Relaxed structures: Rb2CuSbCl6

Hydrostatic pressure was applied to Rb2CuSbCl6. The atoms and the lattice relaxed at each pressure.

Rb2CuSbCl6 (P-3m1), at 1.5 GPa, relaxed in PBEsol (VASP):
{"group": "P-3m1", "cell": {"a": 7.017, "c": 5.928}, "sites": [["Cl", "6i", 0.1731, 0.3461, 0.236], ["Cu", "1a", 0, 0, 0], ["Rb", "2d", "1/3", "2/3", 0.7489], ["Sb", "1b", 0, 0, 0.5]]}

Rb2CuSbCl6 (P-3m1), at 3 GPa, relaxed in PBEsol (VASP):
{"group": "P-3m1", "cell": {"a": 6.91, "c": 5.824}, "sites": [["Cl", "6i", 0.1757, 0.3514, 0.2348], ["Cu", "1a", 0, 0, 0], ["Rb", "2d", "1/3", "2/3", 0.7446], ["Sb", "1b", 0, 0, 0.5]]}

Rb2CuSbCl6 (P-3m1), at 4.5 GPa, relaxed in PBEsol (VASP):
{"group": "P-3m1", "cell": {"a": 6.828, "c": 5.744}, "sites": [["Cl", "6i", 0.1775, 0.3551, 0.2338], ["Cu", "1a", 0, 0, 0], ["Rb", "2d", "1/3", "2/3", 0.7419], ["Sb", "1b", 0, 0, 0.5]]}

Rb2CuSbCl6 (P-3m1), at 6 GPa, relaxed in PBEsol (VASP):
{"group": "P-3m1", "cell": {"a": 6.76, "c": 5.679}, "sites": [["Cl", "6i", 0.179, 0.3579, 0.2329], ["Cu", "1a", 0, 0, 0], ["Rb", "2d", "1/3", "2/3", 0.7401], ["Sb", "1b", 0, 0, 0.5]]}
